Orthorhombic ZrTaSi4 from first principles

ZrTaSi4 was built from TiVSi4 (F222; itself made from TiSi2 by substitution) by replacing V by Ta, then replacing Ti by Zr.

Method
PBEsol: plane-wave DFT (VASP), gave the structure
PET-OMat-S: machine-learned potential, relaxed for itself

Computing times, on virtual CPUs of a shared server
Method | k-points | One run
PBEsol (VASP) | 10×10×10 | 4 min on 2 CPUs
rSCAN (VASP) | 10×10×10 | 22 min on 2 CPUs
PET-OMat-S | n/a | under 1 s on 1 CPU
One run is the wall time to compute the 6-atom cell from scratch, at fixed geometry with those k-points, plus any analysis of its bands, orbitals and charges, which differs between methods.

The density of states is a broadened average over interpolated bands, and can be 20% or more from the value at the Fermi level itself.

Properties
Property | Method and value
Formation energy (eV/atom) | PBEsol gives −0.613, PET-OMat-S gives −0.493
Volume per atom (Å³) | PBEsol gives 15.16, PET-OMat-S gives 15.61
Bulk modulus (GPa) | PET-OMat-S gives 150
Density of states at E_F (states/eV per atom) | PBEsol gives 0.22

It has no band gap in PBEsol, and the states at the Fermi level are mainly Ta d, Zr d and Si p.

Stability
At 0 K, PET-OMat-S finds no imaginary vibration in a supercell of 48 atoms.

Structure
The crystal is orthorhombic (F222). Its primitive cell in fractional coordinates:
a, b, c = 6.082, 5.027, 4.882 Å; α, β, γ = 75.71°, 53.22°, 51.07°
Si 0.8461 0.1539 0.8461
Si 0.1539 0.8461 0.1539
Si 0.094 0.406 0.094
Si 0.406 0.094 0.406
Zr 0.5 0.5 0.5
Ta 0.75 0.75 0.75